Relaxed structures: In5N2PSbAs

In In5N2PSbAs, every In atom was replaced by Al or Ga. Each began in the structure of In5N2PSbAs, and the atoms and the lattice relaxed within its symmetry.

In5N2PSbAs (Cm), relaxed in PBEsol:
{"group": "Cm", "cell": {"a": 21.221, "b": 3.907, "c": 5.633, "beta": 105.06}, "sites": [["As", "2a", 0.1193, 0.5, 0.623], ["In", "2a", 0.0085, 0.5, 0.7264], ["In", "2a", 0.1129, 0, 0.3169], ["In", "2a", 0.2165, 0.5, 0.0312], ["In", "2a", 0.2759, 0, 0.5902], ["In", "2a", 0.3846, 0.5, 0.0441], ["N", "2a", 0.2071, 0, 0.2218], ["N", "2a", 0.2865, 0.5, 0.7997], ["P", "2a", 0.0019, 0, 0.9979], ["Sb", "2a", 0.3867, 0, 0.3988]]}

Al5N2PSbAs (Cm), relaxed in PBEsol:
{"group": "Cm", "cell": {"a": 20.681, "b": 3.341, "c": 4.88, "beta": 103.16}, "sites": [["Al", "2a", 0.0097, 0.5, 0.7406], ["Al", "2a", 0.1205, 0, 0.2867], ["Al", "2a", 0.219, 0.5, 0.0327], ["Al", "2a", 0.2709, 0, 0.5879], ["Al", "2a", 0.3779, 0.5, 0.9457], ["As", "2a", 0.1192, 0.5, 0.6487], ["N", "2a", 0.2108, 0, 0.2291], ["N", "2a", 0.2807, 0.5, 0.7975], ["P", "2a", 0.0043, 0, 0.0607], ["Sb", "2a", 0.3868, 0, 0.4203]]}

Al5N2PSbAs (Cm), relaxed in r2SCAN (doubtful: it relaxed to a cell whose proportions differ from the given one's by over 8%):
{"group": "Cm", "cell": {"a": 19.885, "b": 3.563, "c": 4.977, "beta": 104.23}, "sites": [["Al", "2a", 0.0093, 0.5, 0.7385], ["Al", "2a", 0.1195, 0, 0.3118], ["Al", "2a", 0.218, 0.5, 0.029], ["Al", "2a", 0.2737, 0, 0.5878], ["Al", "2a", 0.3781, 0.5, 0.0126], ["As", "2a", 0.1188, 0.5, 0.6282], ["N", "2a", 0.2096, 0, 0.2244], ["N", "2a", 0.2832, 0.5, 0.7951], ["P", "2a", 0.0027, 0, 0.0201], ["Sb", "2a", 0.387, 0, 0.4027]]}

Al5N2PSbAs (Cm), relaxed in HSE06:
{"group": "Cm", "cell": {"a": 20.571, "b": 3.347, "c": 4.938, "beta": 103.44}, "sites": [["Al", "2a", 0.0099, 0.5, 0.7426], ["Al", "2a", 0.1209, 0, 0.2934], ["Al", "2a", 0.2186, 0.5, 0.0306], ["Al", "2a", 0.271, 0, 0.5865], ["Al", "2a", 0.3774, 0.5, 0.9523], ["As", "2a", 0.119, 0.5, 0.6457], ["N", "2a", 0.2106, 0, 0.2287], ["N", "2a", 0.2802, 0.5, 0.7962], ["P", "2a", 0.0056, 0, 0.0534], ["Sb", "2a", 0.3869, 0, 0.4208]]}

Ga5N2PSbAs (Cm), relaxed in PBEsol:
{"group": "Cm", "cell": {"a": 19.834, "b": 3.608, "c": 5.112, "beta": 104.68}, "sites": [["As", "2a", 0.1172, 0.5, 0.6232], ["Ga", "2a", 0.0091, 0.5, 0.741], ["Ga", "2a", 0.1168, 0, 0.3188], ["Ga", "2a", 0.2156, 0.5, 0.0219], ["Ga", "2a", 0.2765, 0, 0.5824], ["Ga", "2a", 0.381, 0.5, 0.0321], ["N", "2a", 0.2082, 0, 0.2212], ["N", "2a", 0.2846, 0.5, 0.7958], ["P", "2a", 0.0024, 0, 0.0113], ["Sb", "2a", 0.3887, 0, 0.4023]]}

Ga5N2PSbAs (Cm), relaxed in r2SCAN:
{"group": "Cm", "cell": {"a": 19.635, "b": 3.687, "c": 5.142, "beta": 104.92}, "sites": [["As", "2a", 0.1162, 0.5, 0.6187], ["Ga", "2a", 0.0081, 0.5, 0.7433], ["Ga", "2a", 0.1162, 0, 0.3237], ["Ga", "2a", 0.2153, 0.5, 0.0184], ["Ga", "2a", 0.278, 0, 0.5812], ["Ga", "2a", 0.3816, 0.5, 0.0474], ["N", "2a", 0.2073, 0, 0.221], ["N", "2a", 0.2862, 0.5, 0.7971], ["P", "2a", 0.0021, 0, 0.0045], ["Sb", "2a", 0.389, 0, 0.3946]]}

Ga5N2PSbAs (Cm), relaxed in HSE06:
{"group": "Cm", "cell": {"a": 19.612, "b": 3.703, "c": 5.143, "beta": 104.96}, "sites": [["As", "2a", 0.1162, 0.5, 0.6182], ["Ga", "2a", 0.0077, 0.5, 0.7426], ["Ga", "2a", 0.1162, 0, 0.3235], ["Ga", "2a", 0.2157, 0.5, 0.0189], ["Ga", "2a", 0.2782, 0, 0.5819], ["Ga", "2a", 0.3815, 0.5, 0.05], ["N", "2a", 0.2073, 0, 0.2215], ["N", "2a", 0.2864, 0.5, 0.7974], ["P", "2a", 0.002, 0, 0.0032], ["Sb", "2a", 0.3888, 0, 0.3928]]}
